Relaxed structures: SrCa7Ni4

Biaxial strain was applied to SrCa7Ni4 in the (100) plane. Positive strain is tensile. Indices refer to the conventional cell of the ordered crystal (P1). The atoms and the rest of the lattice relaxed, so that the only stress is the imposed one.

SrCa7Ni4 (P1), relaxed in HSE06:
12
Lattice="-2.1515 2.8293 6.3876 0.0568 -7.3111 -0.0562 7.7871 0.0002 -0.0073" pbc="T T T"
Ni 3.601 -4.717 0.375
Sr 0.981 -6.033 1.131
Ca 2.089 -2.426 1.512
Ca 4.662 0.175 1.646
Ca 5.713 -3.495 1.953
Ni 3.24 -4.821 2.742
Ni 2.483 0.33 3.596
Ca -0.015 -0.946 4.41
Ca 1.053 -4.667 4.672
Ca 3.6 -2.058 4.815
Ca 4.626 1.499 5.122
Ni 2.12 0.268 5.97

SrCa7Ni4 (P1), +1.5% biaxial strain in the (100) plane, relaxed in r2SCAN:
12
Lattice="-2.2131 2.8652 6.303 0.0669 -7.3659 -0.0719 7.9334 -0.01 -0.0294" pbc="T T T"
Ni 3.684 -4.696 0.387
Sr 1.004 -6.055 1.038
Ca 2.137 -2.437 1.46
Ca 4.742 0.17 1.624
Ca 5.81 -3.546 1.953
Ni 3.29 -4.913 2.65
Ni 2.535 0.399 3.57
Ca -0.017 -0.924 4.289
Ca 1.079 -4.691 4.574
Ca 3.638 -2.075 4.739
Ca 4.691 1.487 5.087
Ni 2.131 0.218 5.839

SrCa7Ni4 (P1), +1.5% biaxial strain in the (100) plane, relaxed in PBEsol:
12
Lattice="-2.1798 2.7718 6.1986 0.057 -7.2321 -0.0254 7.7915 -0.0001 -0.0411" pbc="T T T"
Ni 3.604 -4.655 0.369
Sr 0.976 -5.943 1.069
Ca 2.094 -2.379 1.467
Ca 4.653 0.144 1.579
Ca 5.699 -3.496 1.928
Ni 3.226 -4.794 2.669
Ni 2.475 0.327 3.477
Ca -0.023 -0.927 4.241
Ca 1.045 -4.612 4.551
Ca 3.57 -2.081 4.666
Ca 4.599 1.432 4.992
Ni 2.095 0.223 5.784

SrCa7Ni4 (P1), +1.5% biaxial strain in the (100) plane, relaxed in HSE06:
12
Lattice="-2.2131 2.8956 6.3524 0.0576 -7.4217 -0.0859 7.9032 -0.0002 -0.0447" pbc="T T T"
Ni 3.654 -4.773 0.337
Sr 1.014 -6.102 1.044
Ca 2.133 -2.465 1.455
Ca 4.711 0.196 1.633
Ca 5.764 -3.56 1.937
Ni 3.272 -4.897 2.684
Ni 2.508 0.363 3.552
Ca -0.009 -0.929 4.324
Ca 1.069 -4.733 4.586
Ca 3.607 -2.059 4.766
Ca 4.644 1.523 5.106
Ni 2.12 0.279 5.907

SrCa7Ni4 (P1), +3% biaxial strain in the (100) plane, relaxed in r2SCAN:
12
Lattice="-2.2859 2.927 6.2659 0.0679 -7.4749 -0.0975 8.0506 -0.0104 -0.0808" pbc="T T T"
Ni 3.736 -4.749 0.344
Sr 1.04 -6.121 0.939
Ca 2.181 -2.478 1.394
Ca 4.788 0.193 1.609
Ca 5.855 -3.615 1.939
Ni 3.319 -4.992 2.589
Ni 2.553 0.43 3.518
Ca -0.013 -0.908 4.187
Ca 1.088 -4.762 4.481
Ca 3.633 -2.077 4.686
Ca 4.695 1.505 5.072
Ni 2.121 0.223 5.768

SrCa7Ni4 (P1), +3% biaxial strain in the (100) plane, relaxed in PBEsol:
12
Lattice="-2.2501 2.8337 6.158 0.0578 -7.339 -0.0512 7.9066 -0.0001 -0.0906" pbc="T T T"
Ni 3.655 -4.71 0.325
Sr 1.012 -6.006 0.972
Ca 2.138 -2.416 1.403
Ca 4.697 0.163 1.561
Ca 5.742 -3.563 1.913
Ni 3.255 -4.868 2.609
Ni 2.494 0.356 3.422
Ca -0.019 -0.909 4.139
Ca 1.056 -4.677 4.457
Ca 3.566 -2.084 4.61
Ca 4.604 1.45 4.973
Ni 2.086 0.232 5.713

SrCa7Ni4 (P1), +3% biaxial strain in the (100) plane, relaxed in HSE06:
12
Lattice="-2.2819 2.9574 6.3189 0.0584 -7.5316 -0.1115 8.02 -0.0006 -0.0923" pbc="T T T"
Ni 3.707 -4.827 0.297
Sr 1.05 -6.172 0.952
Ca 2.177 -2.506 1.393
Ca 4.757 0.219 1.618
Ca 5.809 -3.625 1.923
Ni 3.302 -4.975 2.625
Ni 2.529 0.394 3.504
Ca -0.004 -0.916 4.23
Ca 1.082 -4.804 4.498
Ca 3.606 -2.061 4.718
Ca 4.651 1.544 5.091
Ni 2.113 0.283 5.84

SrCa7Ni4 (P1), +4.5% biaxial strain in the (100) plane, relaxed in r2SCAN:
12
Lattice="-2.3654 2.9908 6.2281 0.0689 -7.5839 -0.1263 8.1678 -0.011 -0.1424" pbc="T T T"
Ni 3.789 -4.802 0.294
Sr 1.08 -6.187 0.828
Ca 2.225 -2.521 1.318
Ca 4.83 0.219 1.591
Ca 5.893 -3.682 1.922
Ni 3.344 -5.07 2.52
Ni 2.568 0.463 3.46
Ca -0.01 -0.892 4.073
Ca 1.095 -4.832 4.376
Ca 3.623 -2.075 4.629
Ca 4.687 1.526 5.057
Ni 2.105 0.229 5.69

SrCa7Ni4 (P1), +4.5% biaxial strain in the (100) plane, relaxed in PBEsol:
12
Lattice="-2.3271 2.8944 6.1171 0.0587 -7.4458 -0.0764 8.0218 -0.0001 -0.1501" pbc="T T T"
Ni 3.707 -4.764 0.276
Sr 1.05 -6.071 0.866
Ca 2.183 -2.457 1.33
Ca 4.737 0.186 1.541
Ca 5.78 -3.629 1.897
Ni 3.28 -4.942 2.545
Ni 2.51 0.387 3.362
Ca -0.014 -0.894 4.027
Ca 1.064 -4.746 4.356
Ca 3.553 -2.085 4.552
Ca 4.599 1.468 4.954
Ni 2.071 0.238 5.637

SrCa7Ni4 (P1), +4.5% biaxial strain in the (100) plane, relaxed in HSE06:
12
Lattice="-2.3564 3.0216 6.2861 0.0592 -7.6415 -0.141 8.1367 -0.0012 -0.1488" pbc="T T T"
Ni 3.76 -4.882 0.249
Sr 1.09 -6.243 0.848
Ca 2.224 -2.551 1.323
Ca 4.799 0.246 1.602
Ca 5.847 -3.689 1.906
Ni 3.329 -5.053 2.56
Ni 2.547 0.426 3.45
Ca 0.003 -0.903 4.127
Ca 1.092 -4.877 4.4
Ca 3.6 -2.059 4.666
Ca 4.647 1.569 5.077
Ni 2.1 0.289 5.769

SrCa7Ni4 (P1), +4.5% biaxial strain in the (100) plane, other dimensions held, relaxed in r2SCAN:
12
Lattice="-2.2416 2.9267 6.3395 0.0689 -7.5834 -0.048 8.168 -0.01 0.016" pbc="T T T"
Ni 3.797 -4.795 0.446
Sr 1.083 -6.24 1.06
Ca 2.254 -2.547 1.48
Ca 4.857 0.209 1.683
Ca 5.935 -3.663 2.02
Ni 3.396 -5.114 2.688
Ni 2.638 0.436 3.634
Ca 0.068 -0.967 4.327
Ca 1.186 -4.885 4.624
Ca 3.737 -2.114 4.834
Ca 4.798 1.518 5.165
Ni 2.223 0.161 5.883

SrCa7Ni4 (P1), +4.5% biaxial strain in the (100) plane, other dimensions held, relaxed in PBEsol:
12
Lattice="-2.2102 2.8313 6.2392 0.0587 -7.4458 0 8.0218 -0.0001 0.0001" pbc="T T T"
Ni 3.715 -4.758 0.424
Sr 1.06 -6.126 1.097
Ca 2.215 -2.486 1.492
Ca 4.759 0.179 1.631
Ca 5.814 -3.609 1.99
Ni 3.328 -4.986 2.711
Ni 2.575 0.358 3.539
Ca 0.065 -0.971 4.286
Ca 1.154 -4.801 4.608
Ca 3.658 -2.122 4.758
Ca 4.697 1.462 5.065
Ni 2.182 0.172 5.835

SrCa7Ni4 (P1), +4.5% biaxial strain in the (100) plane, other dimensions held, relaxed in HSE06:
12
Lattice="-2.2477 2.955 6.3891 0.0594 -7.6408 -0.0592 8.1368 0.0001 -0.0074" pbc="T T T"
Ni 3.766 -4.876 0.394
Sr 1.095 -6.29 1.067
Ca 2.251 -2.576 1.474
Ca 4.821 0.235 1.686
Ca 5.883 -3.676 2
Ni 3.375 -5.095 2.722
Ni 2.607 0.394 3.611
Ca 0.074 -0.975 4.361
Ca 1.174 -4.93 4.636
Ca 3.697 -2.1 4.858
Ca 4.743 1.552 5.177
Ni 2.205 0.223 5.949
